Relaxed structures: TiFe2Al

One point defect at a time was put into TiFe2Al: Al vacancy; Al-on-Fe antisite. The perfect cell has 32 atoms. Its lattice was held, and the atoms relaxed.

A neutral Al vacancy in TiFe2Al (Fm-3m), 32-atom cell, spin-polarized, relaxed in PBEsol:
{"group": "Fm-3m", "cell": {"a": 11.517}, "sites": [["Al", "4a", 0, 0, 0], ["Al", "24d", 0, 0.25, 0.25], ["Fe", "32f", 0.1178, 0.1178, 0.3822], ["Fe", "32f", 0.1258, 0.1258, 0.1258], ["Ti", "8c", 0.25, 0.25, 0.25], ["Ti", "24e", 0, 0, 0.2437]]}

A neutral Al-on-Fe antisite in TiFe2Al (Fm-3m), 32-atom cell, spin-polarized, relaxed in PBEsol:
{"group": "F-43m", "cell": {"a": 11.517}, "sites": [["Al", "4a", 0, 0, 0], ["Al", "16e", 0.1241, 0.1241, 0.3759], ["Al", "16e", 0.1289, 0.1289, 0.8711], ["Fe", "4b", 0, 0, 0.5], ["Fe", "4c", 0.25, 0.25, 0.25], ["Fe", "4d", 0.25, 0.25, 0.75], ["Fe", "24f", 0, 0, 0.2482], ["Fe", "24g", 0.0001, 0.25, 0.25], ["Ti", "16e", 0.1247, 0.1247, 0.6247], ["Ti", "16e", 0.1299, 0.1299, 0.1299]]}
